Crystal record: Cs2Co2ZnO4 (C2/c)

The starting structure is that of Rb2Zn3O4 (C2/c), with the Zn on one of its sites replaced by Co, and Rb replaced by Cs.

VASP relaxed the atoms and the lattice in PBE+U, with PBE PAW potentials (O, Co, Zn, Cs_sv), a 520 eV cutoff, Gaussian smearing of 0.05 eV, U = 3.32 eV on Co d and 4×4×4 k-points along the computed cell's own vectors. r2SCAN was run once at that geometry, with no U, from the same starting spins. The spins are collinear and spin–orbit coupling is left out, so no moment has an orbital part. An atom's moment is the part within a sphere round it, so the atoms' moments needn't add up to the cell's. In a test, such moments on V to Ni lay typically 0.2 to 0.4 μB from measured ordered moments. In a test, a search of spin orders like the one below ended with antiparallel spins for three in four known antiferromagnets, and with parallel ones for seven in eight ferromagnets.

Computing times, on virtual CPUs of a shared Intel Xeon server
Method | k-points | Work | Runs | Total CPU time
PBE+U (VASP) | 4×4×4 | 1 cell of 18 atoms, relaxed | 6 | 4.7 h
r2SCAN (VASP) | 4×4×4 | 1 cell of 18 atoms, fixed geometry | 1 | 2 h
A total includes any relaxation, mostly from another method's geometry, and further runs for band edges, spin states, other properties or references, whose cells and meshes can differ.

The PBE+U formation energy is against the pure elements, each relaxed by the same method but with no U on Co. It includes the fitted corrections of Wang et al. (2021) that the Materials Project uses: −0.687 eV for each O and −1.638 eV for each Co. In a test on known compounds, such values lay typically 0.05 eV per atom from measured enthalpies, and over 0.18 in one case of ten. It doesn't show whether the crystal is stable against other compounds.

Property | Method and value
Net spin moment of the 18-atom cell | PBE+U gives 0.00 μB, r2SCAN gives 0.00 μB
Formation energy | PBE+U gives −1.423 eV/atom
Volume | PBE+U gives 17.30 Å³ per atom

In PBE+U the state given has antiparallel spins that cancel, and a gap at the computed k-points. Its spins started with sizes of 4 μB on Co. The crystal was first relaxed from a start with parallel spins, and two other patterns of signs were then tried at that geometry. The lower lay 48 meV per atom of Co below the first state, so it was relaxed in its turn and is the one given. The first had parallel spins, with a net moment of 12.00 μB for this cell. An order that wasn't tried may lie lower. The relaxation kept the symmetry of the atoms and their starting spins. Any distortions of under 0.02 Å were then averaged out.

The crystal is monoclinic (C2/c). Its 18-atom cell in JSON:
{"lattice_angstrom": [[7.9325, -3.3972, 0.0371], [7.9325, 3.3972, 0.0371], [-1.1659, 0.0, 5.7729]], "species": ["O", "O", "O", "O", "O", "O", "O", "O", "Co", "Co", "Co", "Co", "Zn", "Zn", "Cs", "Cs", "Cs", "Cs"], "fractional": [[0.1398, 0.3741, 0.1998], [0.6259, 0.8602, 0.3002], [0.8602, 0.6259, 0.8002], [0.3741, 0.1398, 0.6998], [0.5617, 0.2974, 0.4591], [0.7026, 0.4383, 0.0409], [0.2974, 0.5617, 0.9591], [0.4383, 0.7026, 0.5409], [0.8114, 0.5862, 0.0951], [0.4138, 0.1886, 0.4049], [0.1886, 0.4138, 0.9049], [0.5862, 0.8114, 0.5951], [0.4836, 0.5164, 0.25], [0.5164, 0.4836, 0.75], [0.2606, 0.9651, 0.0051], [0.0349, 0.7394, 0.4949], [0.7394, 0.0349, 0.9949], [0.9651, 0.2606, 0.5051]]}

Spin moments in μB, in the same order of atoms:
PBE+U: 0.05 −0.05 0.05 −0.05 −0.04 0.04 0.04 −0.04 2.61 −2.61 2.61 −2.61 0.00 0.00 0.00 0.00 0.00 0.00
r2SCAN: 0.07 −0.07 0.07 −0.07 −0.06 0.06 0.06 −0.06 2.53 −2.53 2.53 −2.53 0.00 0.00 0.00 0.00 0.00 0.00